Relaxed structures: InVO4

In InVO4, one V atom in 4 (site 1 of 2) was replaced by Zr, Hf or Ta. All runs used one cell of 24 atoms, in which the atoms and the lattice relaxed.

Zr substituting for V (site 1 of 2) in InVO4 (C2/m), 1 in 4, spin-polarized, relaxed in HSE06:
24
Lattice="4.9797 -5.01 -0.079 4.9797 5.01 -0.079 -1.854 0 6.8121" pbc="T T T"
In 4.98 -2.609 -0.079
In 4.98 2.984 -0.079
O 1.519 -0.405 0.115
O 6.528 1.535 0.17
O 6.046 -1.075 0.816
V 7.162 0.132 0.799
O 5.031 -3.619 1.648
O 4.906 3.312 2.07
In 1.483 -0.106 2.299
O 7.568 0.432 2.468
O 3.004 -1.514 2.583
O 2.945 1.438 2.572
Zr 4.053 -3.018 3.327
V 4.053 2.385 3.327
O 5.101 -1.514 4.071
O 5.16 1.438 4.083
O 0.537 0.432 4.186
In 6.623 -0.106 4.355
O 3.2 3.312 4.584
O 3.074 -3.619 5.006
O 2.059 -1.075 5.838
V 0.943 0.132 5.855
O 6.587 -0.405 6.539
O 1.578 1.535 6.484

Zr substituting for V (site 1 of 2) in InVO4 (C2/m), 1 in 4, spin-polarized, relaxed in PBEsol (doubtful: it relaxed to a cell whose proportions differ from the given one's by over 8%):
24
Lattice="5.2243 -4.7121 -0.1474 5.2243 4.7121 -0.1474 -2.0366 0 6.9837" pbc="T T T"
In 5.224 -2.81 -0.147
In 5.224 2.911 -0.147
O 6.726 1.452 0.035
O 1.438 -0.093 0.123
O 6.615 -1.273 0.348
V 7.525 0.091 0.586
O 5.296 -3.322 1.796
O 5.068 3.141 2.041
O 7.88 0.334 2.281
O 3.002 -1.394 2.536
In 1.442 -0.088 2.459
O 3.073 1.312 2.612
Zr 4.206 -2.693 3.344
V 4.206 2.277 3.344
O 5.339 1.312 4.077
O 5.41 -1.394 4.153
In 6.97 -0.088 4.23
O 0.532 0.334 4.407
O 3.344 3.141 4.648
O 3.116 -3.322 4.893
V 0.887 0.091 6.103
O 1.797 -1.273 6.341
O 6.974 -0.093 6.566
O 1.686 1.452 6.653

Zr substituting for V (site 1 of 2) in InVO4 (C2/m), 1 in 4, spin-polarized, relaxed in r2SCAN (doubtful: it relaxed to a cell whose proportions differ from the given one's by over 8%):
24
Lattice="5.1779 -4.7718 -0.1505 5.1779 4.7718 -0.1505 -2.023 0 6.9728" pbc="T T T"
In 5.178 -2.813 -0.151
In 5.178 2.947 -0.151
O 6.673 1.472 0.044
O 1.451 -0.123 0.122
O 6.521 -1.261 0.379
V 7.444 0.095 0.595
O 5.248 -3.4 1.761
O 5.045 3.197 2.033
O 7.801 0.34 2.294
In 1.475 -0.085 2.435
O 3.023 -1.429 2.542
O 3.033 1.375 2.596
Zr 4.166 -2.823 3.336
V 4.166 2.329 3.336
O 5.31 -1.429 4.13
O 5.3 1.375 4.075
In 6.858 -0.085 4.237
O 0.532 0.34 4.378
O 3.288 3.197 4.639
O 3.085 -3.4 4.91
V 0.889 0.095 6.077
O 1.812 -1.261 6.293
O 6.881 -0.123 6.55
O 1.66 1.472 6.628

Zr substituting for V (site 1 of 2) in InVO4 (C2/m), 1 in 4, spin-polarized, relaxed in r2SCAN+rVV10:
24
Lattice="4.8507 -5.0586 -0.0051 4.8507 5.0586 -0.0051 -1.7058 0 6.7521" pbc="T T T"
In 4.851 -2.508 -0.005
In 4.851 2.941 -0.005
O 1.514 -0.524 0.066
O 6.457 1.586 0.286
V 6.967 0.14 0.985
O 5.724 -0.959 1.073
O 4.948 -3.653 1.656
O 4.841 3.326 2.13
In 1.497 -0.121 2.216
O 2.998 -1.547 2.5
O 7.427 0.435 2.643
O 2.913 1.427 2.559
Zr 3.998 -3.035 3.371
V 3.998 2.381 3.371
O 0.569 0.435 4.099
O 4.998 -1.547 4.241
O 5.083 1.427 4.183
In 6.499 -0.121 4.526
O 3.154 3.326 4.612
O 3.047 -3.653 5.086
O 2.272 -0.959 5.669
V 1.028 0.14 5.756
O 1.538 1.586 6.456
O 6.482 -0.524 6.676

Hf substituting for V (site 1 of 2) in InVO4 (C2/m), 1 in 4, spin-polarized, relaxed in HSE06:
24
Lattice="4.9746 -5.0019 -0.0862 4.9746 5.0019 -0.0862 -1.8616 0 6.8131" pbc="T T T"
In 4.975 -2.604 -0.086
In 4.975 2.98 -0.086
O 1.517 -0.404 0.115
O 6.526 1.537 0.159
O 6.04 -1.066 0.809
V 7.16 0.135 0.788
O 5.027 -3.608 1.643
O 4.897 3.307 2.063
In 1.482 -0.111 2.301
O 7.568 0.438 2.461
O 2.996 -1.526 2.579
O 2.939 1.434 2.564
Hf 4.044 -3.028 3.32
V 4.044 2.383 3.32
O 5.092 -1.526 4.062
O 5.149 1.434 4.077
O 0.519 0.438 4.18
In 6.605 -0.111 4.34
O 3.191 3.307 4.578
O 3.061 -3.608 4.998
O 2.048 -1.066 5.832
V 0.928 0.135 5.852
O 6.571 -0.404 6.526
O 1.561 1.537 6.482

Hf substituting for V (site 1 of 2) in InVO4 (C2/m), 1 in 4, spin-polarized, relaxed in PBEsol (doubtful: it relaxed to a cell whose proportions differ from the given one's by over 8%):
24
Lattice="5.1939 -4.7268 -0.1605 5.1939 4.7268 -0.1605 -2.0433 0 6.9797" pbc="T T T"
In 5.194 -2.803 -0.161
In 5.194 2.92 -0.161
O 6.695 1.461 0.026
O 1.437 -0.102 0.121
O 6.566 -1.26 0.357
V 7.485 0.097 0.579
O 5.261 -3.341 1.772
O 5.042 3.154 2.024
O 7.85 0.347 2.278
In 1.45 -0.092 2.448
O 2.995 -1.425 2.534
O 3.045 1.331 2.591
Hf 4.172 -2.753 3.329
V 4.172 2.296 3.329
O 5.349 -1.425 4.125
O 5.299 1.331 4.067
In 6.895 -0.092 4.21
O 0.495 0.347 4.381
O 3.302 3.154 4.635
O 3.083 -3.341 4.887
V 0.859 0.097 6.08
O 1.778 -1.26 6.301
O 6.908 -0.102 6.538
O 1.649 1.461 6.633

Hf substituting for V (site 1 of 2) in InVO4 (C2/m), 1 in 4, spin-polarized, relaxed in r2SCAN (doubtful: it relaxed to a cell whose proportions differ from the given one's by over 8%):
24
Lattice="5.1479 -4.7876 -0.1597 5.1479 4.7876 -0.1597 -2.0246 0 6.9626" pbc="T T T"
In 5.148 -2.801 -0.16
In 5.148 2.953 -0.16
O 6.646 1.482 0.036
O 1.451 -0.14 0.123
O 6.47 -1.245 0.401
V 7.407 0.103 0.592
O 5.209 -3.418 1.74
O 5.019 3.207 2.019
O 7.773 0.357 2.294
In 1.476 -0.09 2.423
O 3.014 -1.455 2.549
O 3.008 1.388 2.576
Hf 4.136 -2.868 3.322
V 4.136 2.342 3.322
O 5.257 -1.455 4.094
O 5.263 1.388 4.067
In 6.795 -0.09 4.22
O 0.498 0.357 4.35
O 3.253 3.207 4.624
O 3.062 -3.418 4.904
V 0.864 0.103 6.051
O 1.802 -1.245 6.242
O 6.82 -0.14 6.52
O 1.626 1.482 6.607

Hf substituting for V (site 1 of 2) in InVO4 (C2/m), 1 in 4, spin-polarized, relaxed in r2SCAN+rVV10:
24
Lattice="4.8524 -5.0442 -0.0169 4.8524 5.0442 -0.0169 -1.7221 0 6.7526" pbc="T T T"
In 4.852 -2.511 -0.017
In 4.852 2.94 -0.017
O 1.513 -0.514 0.072
O 6.462 1.589 0.266
O 5.732 -0.954 1.049
V 6.974 0.145 0.961
O 4.947 -3.639 1.653
O 4.836 3.319 2.118
In 1.497 -0.127 2.225
O 2.988 -1.565 2.511
O 2.908 1.423 2.548
O 7.433 0.443 2.623
Hf 3.991 -3.047 3.359
V 3.991 2.376 3.359
O 0.55 0.443 4.096
O 4.995 -1.565 4.208
O 5.075 1.423 4.17
In 6.485 -0.127 4.494
O 3.147 3.319 4.601
O 3.036 -3.639 5.065
O 2.25 -0.954 5.669
V 1.009 0.145 5.757
O 1.521 1.589 6.453
O 6.47 -0.514 6.647

Ta substituting for V (site 1 of 2) in InVO4 (C2/m), 1 in 4, relaxed in HSE06:
24
Lattice="5.1595 -4.7182 -0.108 5.1595 4.7182 -0.108 -1.9605 0 6.9062" pbc="T T T"
In 5.16 -2.862 -0.108
In 5.16 2.931 -0.108
O 6.599 1.412 0.085
O 1.422 -0.046 0.174
O 6.536 -1.312 0.337
V 7.393 0.067 0.615
O 5.165 -3.32 1.888
O 5.025 3.197 2.045
O 7.731 0.27 2.284
In 1.492 -0.079 2.469
O 2.984 -1.481 2.568
O 3.03 1.389 2.635
Ta 4.179 -2.585 3.345
V 4.179 2.321 3.345
O 5.375 -1.481 4.122
O 5.329 1.389 4.055
In 6.866 -0.079 4.221
O 0.627 0.27 4.406
O 3.334 3.197 4.645
O 3.193 -3.32 4.803
V 0.966 0.067 6.075
O 1.823 -1.312 6.353
O 6.937 -0.046 6.517
O 1.76 1.412 6.605

Ta substituting for V (site 1 of 2) in InVO4 (C2/m), 1 in 4, relaxed in PBEsol:
24
Lattice="5.1485 -4.7112 -0.1436 5.1485 4.7112 -0.1436 -2.0033 0 6.9347" pbc="T T T"
In 5.149 -2.845 -0.144
In 5.149 2.927 -0.144
O 6.607 1.433 0.053
O 1.409 -0.045 0.16
O 6.528 -1.305 0.331
V 7.408 0.078 0.59
O 5.158 -3.314 1.843
O 5.001 3.188 2.007
O 7.769 0.294 2.278
O 2.964 -1.506 2.535
In 1.479 -0.093 2.463
O 2.997 1.384 2.597
Ta 4.147 -2.637 3.324
V 4.147 2.328 3.324
O 5.329 -1.506 4.113
O 5.297 1.384 4.05
In 6.815 -0.093 4.185
O 0.525 0.294 4.37
O 3.293 3.188 4.64
O 3.135 -3.314 4.805
V 0.886 0.078 6.057
O 1.766 -1.305 6.316
O 6.885 -0.045 6.487
O 1.687 1.433 6.595

Ta substituting for V (site 1 of 2) in InVO4 (C2/m), 1 in 4, relaxed in r2SCAN:
24
Lattice="5.1574 -4.7163 -0.1257 5.1574 4.7163 -0.1257 -1.9829 0 6.9252" pbc="T T T"
In 5.157 -2.863 -0.126
In 5.157 2.931 -0.126
O 6.607 1.428 0.065
O 1.413 -0.044 0.168
O 6.537 -1.32 0.33
V 7.404 0.07 0.601
O 5.165 -3.318 1.871
O 5.018 3.198 2.026
O 7.756 0.277 2.283
O 2.978 -1.494 2.543
In 1.488 -0.084 2.467
O 3.01 1.391 2.611
Ta 4.166 -2.608 3.337
V 4.166 2.329 3.337
O 5.354 -1.494 4.131
O 5.322 1.391 4.063
In 6.844 -0.084 4.206
O 0.576 0.277 4.39
O 3.314 3.198 4.647
O 3.167 -3.318 4.803
V 0.927 0.07 6.073
O 1.795 -1.32 6.344
O 6.919 -0.044 6.506
O 1.724 1.428 6.609

Ta substituting for V (site 1 of 2) in InVO4 (C2/m), 1 in 4, relaxed in r2SCAN+rVV10:
24
Lattice="5.1377 -4.7 -0.1388 5.1377 4.7 -0.1388 -1.9932 0 6.9111" pbc="T T T"
In 5.138 -2.845 -0.139
In 5.138 2.92 -0.139
O 6.593 1.431 0.052
O 1.404 -0.045 0.161
O 6.515 -1.313 0.331
V 7.388 0.074 0.589
O 5.152 -3.306 1.847
O 4.994 3.186 2.005
O 7.751 0.284 2.273
O 2.965 -1.5 2.509
In 1.482 -0.09 2.457
O 2.99 1.389 2.585
Ta 4.141 -2.622 3.317
V 4.141 2.326 3.317
O 5.292 1.389 4.049
O 5.317 -1.5 4.124
In 6.8 -0.09 4.176
O 0.531 0.284 4.361
O 3.288 3.186 4.628
O 3.131 -3.306 4.786
V 0.894 0.074 6.044
O 1.767 -1.313 6.303
O 6.878 -0.045 6.473
O 1.689 1.431 6.581
